Relaxed structures: Fe

Films of Fe with (0001) faces were cut to different thicknesses. Each has the bulk's composition, and bare surfaces. The in-plane lattice was held at the bulk's, and all atoms relaxed.

The (0001) surface of Fe (P63/mmc), 3.8 Å film, relaxed in LDA (Quantum ESPRESSO) (doubtful):
2
Lattice="2.4055 0 0 -1.2027 2.0832 0 0 0 14.902" pbc="T T F"
Fe 0 1.389 6.568
Fe 1.203 0.694 8.334

The (0001) surface of Fe (P63/mmc), 5.7 Å film, relaxed in LDA (Quantum ESPRESSO) (doubtful):
3
Lattice="2.4055 0 0 -1.2027 2.0832 0 0 0 16.804" pbc="T T F"
Fe 0 1.389 6.562
Fe 1.203 0.694 8.402
Fe 0 1.389 10.242

The (0001) surface of Fe (P63/mmc), 7.6 Å film, relaxed in LDA (Quantum ESPRESSO) (doubtful):
4
Lattice="2.4055 0 0 -1.2027 2.0832 0 0 0 18.706" pbc="T T F"
Fe 0 1.389 6.553
Fe 1.203 0.694 8.396
Fe 0 1.389 10.31
Fe 1.203 0.694 12.153

The (0001) surface of Fe (P63/mmc), 9.5 Å film, relaxed in LDA (Quantum ESPRESSO) (doubtful):
5
Lattice="2.4055 0 0 -1.2027 2.0832 0 0 0 20.608" pbc="T T F"
Fe 0 1.389 6.552
Fe 1.203 0.694 8.384
Fe 0 1.389 10.304
Fe 1.203 0.694 12.224
Fe 0 1.389 14.056
